Relaxed structures: Sb2S3

In Sb2S3, one Sb atom in 16 (5-fold site) was replaced by Be or Re. All runs used one cell of 40 atoms, in which the atoms and the lattice relaxed.

Re substituting for Sb (5-fold site) in Sb2S3 (Pnma), 1 in 16, spin-polarized, relaxed in r2SCAN+rVV10:
40
Lattice="0 -7.614 0 11.4331 0 -0.0761 -0.0746 3.807 11.2134" pbc="T T T"
Sb 7.475 -4.753 0.287
Sb 7.475 -0.958 0.287
S 1.457 -4.74 0.67
S 1.457 -0.971 0.67
S 5.073 -4.536 1.103
S 5.073 -1.174 1.103
Sb 0.336 -6.662 1.921
Sb 0.329 -2.855 1.932
S 7.857 -6.662 2.064
S 8.05 -2.855 2.104
S 2.323 -2.855 3.483
Sb 5.976 -2.855 3.51
S 2.321 0.952 3.467
Sb 5.888 0.952 3.722
S 10.822 -4.761 4.141
S 10.822 -0.949 4.141
S 7.029 -4.764 4.856
S 7.029 -0.947 4.856
Sb 1.644 -4.758 5.222
Sb 1.644 -0.953 5.222
Sb 9.684 -2.855 5.925
Sb 9.693 0.952 5.907
S 4.259 0.952 6.269
S 4.142 -2.855 6.434
S 0.513 -2.855 6.973
S 0.514 0.952 6.983
Sb 5.343 -4.758 7.579
Sb 5.343 -0.953 7.579
S 9.042 -4.757 7.674
S 9.042 -0.954 7.674
Sb 11.071 -0.948 9.198
S 3.416 -0.742 9.242
S 3.416 2.646 9.242
Sb 11.071 2.851 9.198
S 6.225 -2.855 9.815
S 6.254 0.952 9.799
S 9.954 -2.855 10.453
S 9.956 0.952 10.459
Sb 3.944 -2.855 10.799
Re 4.209 0.952 10.782

Re substituting for Sb (5-fold site) in Sb2S3 (Pnma), 1 in 16, spin-polarized, relaxed in rVV10:
40
Lattice="0 -7.7845 0 11.483 0 -0.0946 -0.0926 3.8923 11.2821" pbc="T T T"
Sb 7.564 -4.866 0.309
Sb 7.564 -0.972 0.309
S 1.461 -4.86 0.654
S 1.461 -0.978 0.654
S 5.077 -4.621 1.109
S 5.077 -1.217 1.109
Sb 0.291 -6.811 1.922
Sb 0.316 -2.919 1.93
S 7.933 -6.811 2.084
S 8.125 -2.919 2.134
S 2.382 -2.919 3.493
Sb 5.961 -2.919 3.528
S 2.359 0.973 3.474
Sb 5.857 0.973 3.758
S 10.849 -4.862 4.11
S 10.849 -0.976 4.11
S 7.042 -4.88 4.886
S 7.042 -0.959 4.886
Sb 1.663 -4.866 5.238
Sb 1.663 -0.972 5.238
Sb 9.699 0.973 5.936
Sb 9.695 -2.919 5.954
S 4.261 0.973 6.279
S 4.158 -2.919 6.442
S 0.514 -2.919 7.054
S 0.515 0.973 7.058
Sb 5.382 -4.859 7.608
Sb 5.382 -0.98 7.608
S 9.02 -4.866 7.707
S 9.02 -0.972 7.707
Sb 11.127 -0.966 9.244
Sb 11.127 2.913 9.244
S 3.385 -0.739 9.295
S 3.385 2.685 9.295
S 6.256 -2.919 9.835
S 6.265 0.973 9.829
S 9.965 -2.919 10.511
S 9.975 0.973 10.525
Sb 3.935 -2.919 10.848
Re 4.209 0.973 10.837
